Relaxed structures: Nb3In

Films of Nb3In with (110) faces were cut to different thicknesses. Each has the bulk's composition, and bare surfaces. The in-plane lattice was held at the bulk's, and all atoms relaxed.

The (110) surface of Nb3In (P4/mmm), 4.8 Å film, relaxed in r2SCAN:
8
Lattice="6.3879 0 0 0 4.8589 0 0 0 15.4071" pbc="T T F"
In 3.194 2.429 5.949
Nb 0 2.429 6.434
Nb 1.579 0 6.881
Nb 4.809 0 6.881
Nb 1.579 2.429 8.526
Nb 4.809 2.429 8.526
Nb 0 0 8.973
In 3.194 0 9.458

The (110) surface of Nb3In (P4/mmm), 4.8 Å film, relaxed in PBEsol:
8
Lattice="6.3351 0 0 0 4.8135 0 0 0 15.4071" pbc="T T F"
In 3.168 2.407 5.962
Nb 0 2.407 6.454
Nb 1.573 0 6.883
Nb 4.762 0 6.883
Nb 1.573 2.407 8.525
Nb 4.762 2.407 8.525
Nb 0 0 8.953
In 3.168 0 9.445

The (110) surface of Nb3In (P4/mmm), 4.8 Å film, relaxed in r2SCAN+SOC:
8
Lattice="6.3866 0 0 0 4.8592 0 0 0 15.4071" pbc="T T F"
In 3.193 2.43 5.952
Nb 0 2.43 6.435
Nb 1.579 0 6.88
Nb 4.808 0 6.88
Nb 1.579 2.43 8.527
Nb 4.808 2.43 8.527
Nb 0 0 8.973
In 3.193 0 9.455

The (110) surface of Nb3In (P4/mmm), 7.2 Å film, relaxed in r2SCAN:
12
Lattice="6.3879 0 0 0 4.8589 0 0 0 17.8142" pbc="T T F"
In 3.194 2.429 6.226
Nb 1.392 0 6.611
Nb 4.995 0 6.611
Nb 0 2.429 6.572
Nb 0 0 8.907
In 3.194 0 8.907
Nb 1.511 2.429 8.907
Nb 4.877 2.429 8.907
Nb 1.392 0 11.203
Nb 4.995 0 11.203
Nb 0 2.429 11.242
In 3.194 2.429 11.588

The (110) surface of Nb3In (P4/mmm), 7.2 Å film, relaxed in PBEsol:
12
Lattice="6.3351 0 0 0 4.8135 0 0 0 17.8142" pbc="T T F"
In 3.168 2.407 6.236
Nb 1.388 0 6.63
Nb 4.947 0 6.63
Nb 0 2.407 6.598
Nb 0 0 8.907
In 3.168 0 8.907
Nb 1.508 2.407 8.907
Nb 4.828 2.407 8.907
Nb 1.388 0 11.184
Nb 4.947 0 11.184
Nb 0 2.407 11.216
In 3.168 2.407 11.578

The (110) surface of Nb3In (P4/mmm), 7.2 Å film, relaxed in r2SCAN+SOC:
12
Lattice="6.3866 0 0 0 4.8592 0 0 0 17.8142" pbc="T T F"
In 3.193 2.43 6.224
Nb 1.395 0 6.61
Nb 4.992 0 6.61
Nb 0 2.43 6.572
Nb 0 0 8.907
In 3.193 0 8.907
Nb 1.513 2.43 8.907
Nb 4.873 2.43 8.907
Nb 1.395 0 11.205
Nb 4.992 0 11.205
Nb 0 2.43 11.242
In 3.193 2.43 11.59

The (110) surface of Nb3In (P4/mmm), 9.6 Å film, relaxed in r2SCAN:
16
Lattice="6.3879 0 0 0 4.8589 0 0 0 20.2213" pbc="T T F"
In 3.194 2.429 6.112
Nb 0 2.429 6.522
Nb 1.458 0 6.663
Nb 4.93 0 6.663
Nb 1.477 2.429 8.799
Nb 4.911 2.429 8.799
Nb 0 0 8.937
In 3.194 0 8.997
In 3.194 2.429 11.224
Nb 0 2.429 11.284
Nb 1.477 0 11.422
Nb 4.911 0 11.422
Nb 1.458 2.429 13.558
Nb 4.93 2.429 13.558
Nb 0 0 13.699
In 3.194 0 14.109

The (110) surface of Nb3In (P4/mmm), 9.6 Å film, relaxed in PBEsol:
16
Lattice="6.3351 0 0 0 4.8135 0 0 0 20.2213" pbc="T T F"
In 3.168 2.407 6.147
Nb 0 2.407 6.565
Nb 1.441 0 6.69
Nb 4.894 0 6.69
Nb 1.472 2.407 8.821
Nb 4.863 2.407 8.821
Nb 0 0 8.951
In 3.168 0 8.992
In 3.168 2.407 11.229
Nb 0 2.407 11.27
Nb 1.472 0 11.4
Nb 4.863 0 11.4
Nb 1.441 2.407 13.531
Nb 4.894 2.407 13.531
Nb 0 0 13.656
In 3.168 0 14.075

The (110) surface of Nb3In (P4/mmm), 9.6 Å film, relaxed in r2SCAN+SOC:
16
Lattice="6.3866 0 0 0 4.8592 0 0 0 20.2213" pbc="T T F"
In 3.193 2.43 6.114
Nb 0 2.43 6.523
Nb 1.458 0 6.661
Nb 4.928 0 6.661
Nb 1.478 2.43 8.799
Nb 4.908 2.43 8.799
Nb 0 0 8.937
In 3.193 0 8.996
In 3.193 2.43 11.225
Nb 0 2.43 11.284
Nb 1.478 0 11.422
Nb 4.908 0 11.422
Nb 1.458 2.43 13.56
Nb 4.928 2.43 13.56
Nb 0 0 13.699
In 3.193 0 14.107

The (110) surface of Nb3In (P4/mmm), 12.0 Å film, relaxed in r2SCAN:
20
Lattice="6.3879 0 0 0 4.8589 0 0 0 22.6284" pbc="T T F"
In 3.194 2.429 6.126
Nb 1.422 0 6.597
Nb 4.966 0 6.597
Nb 0 2.429 6.56
Nb 1.517 2.429 8.829
Nb 4.871 2.429 8.829
Nb 0 0 8.907
In 3.194 0 8.923
Nb 1.425 0 11.314
Nb 4.962 0 11.314
Nb 0 2.429 11.314
In 3.194 2.429 11.314
Nb 0 0 13.721
In 3.194 0 13.706
Nb 1.517 2.429 13.799
Nb 4.871 2.429 13.799
Nb 1.422 0 16.031
Nb 4.966 0 16.031
Nb 0 2.429 16.068
In 3.194 2.429 16.503

The (110) surface of Nb3In (P4/mmm), 12.0 Å film, relaxed in PBEsol:
20
Lattice="6.3351 0 0 0 4.8135 0 0 0 22.6284" pbc="T T F"
In 3.168 2.407 6.16
Nb 0 2.407 6.594
Nb 1.42 0 6.651
Nb 4.915 0 6.651
Nb 0 0 8.928
In 3.168 0 8.948
Nb 1.505 2.407 8.851
Nb 4.83 2.407 8.851
Nb 1.416 0 11.314
Nb 4.92 0 11.314
Nb 0 2.407 11.314
In 3.168 2.407 11.314
Nb 0 0 13.7
In 3.168 0 13.68
Nb 1.505 2.407 13.777
Nb 4.83 2.407 13.777
Nb 1.42 0 15.978
Nb 4.915 0 15.978
Nb 0 2.407 16.035
In 3.168 2.407 16.468

The (110) surface of Nb3In (P4/mmm), 12.0 Å film, relaxed in r2SCAN+SOC:
20
Lattice="6.3866 0 0 0 4.8592 0 0 0 22.6284" pbc="T T F"
In 3.193 2.43 6.126
Nb 1.423 0 6.597
Nb 4.964 0 6.597
Nb 0 2.43 6.559
Nb 1.517 2.43 8.829
Nb 4.869 2.43 8.829
Nb 0 0 8.907
In 3.193 0 8.923
Nb 1.427 0 11.314
Nb 4.96 0 11.314
Nb 0 2.43 11.314
In 3.193 2.43 11.314
Nb 0 0 13.721
In 3.193 0 13.706
Nb 1.517 2.43 13.799
Nb 4.869 2.43 13.799
Nb 1.423 0 16.031
Nb 4.964 0 16.031
Nb 0 2.43 16.07
In 3.193 2.43 16.502
